Relaxed structures: WMoO4

In strained WMoO4, one W atom in 4 was replaced by Cr or Ta. All runs used one cell of 24 atoms, in which the atoms and the lattice normal to the strained plane relaxed.

WMoO4 (P-6m2), under +2% of biaxial strain in the (0001) plane, relaxed in rev-vdW-DF2 (VASP):
{"group": "P-6m2", "cell": {"a": 2.881, "c": 9.923}, "sites": [["Mo", "1a", 0, 0, 0], ["O", "2g", 0, 0, 0.3766], ["O", "2h", "1/3", "2/3", 0.1218], ["W", "1d", "1/3", "2/3", 0.5]]}

Cr substituting for W in WMoO4 (P-6m2), under +2% of biaxial strain in the (0001) plane, 1 in 4, relaxed in rev-vdW-DF2 (VASP):
{"group": "P-6m2", "cell": {"a": 5.763, "c": 9.842}, "sites": [["Cr", "1b", 0, 0, 0.5], ["Mo", "1c", "1/3", "2/3", 0], ["Mo", "3j", 0.3332, 0.1666, 0], ["O", "2g", 0, 0, 0.1228], ["O", "2h", "1/3", "2/3", 0.3771], ["O", "6n", 0.3298, 0.1649, 0.3794], ["O", "6n", 0.5, 0.0001, 0.1228], ["W", "3k", 0.5026, 0.0051, 0.5]]}

Ta substituting for W in WMoO4 (P-6m2), under +2% of biaxial strain in the (0001) plane, 1 in 4, relaxed in rev-vdW-DF2 (VASP):
{"group": "P-6m2", "cell": {"a": 5.763, "c": 9.9}, "sites": [["Mo", "1c", "1/3", "2/3", 0], ["Mo", "3j", 0.3334, 0.1667, 0], ["O", "2g", 0, 0, 0.1219], ["O", "2h", "1/3", "2/3", 0.3775], ["O", "6n", 0.0001, 0.5, 0.1218], ["O", "6n", 0.338, 0.169, 0.3772], ["Ta", "1b", 0, 0, 0.5], ["W", "3k", 0.5004, 0.0008, 0.5]]}
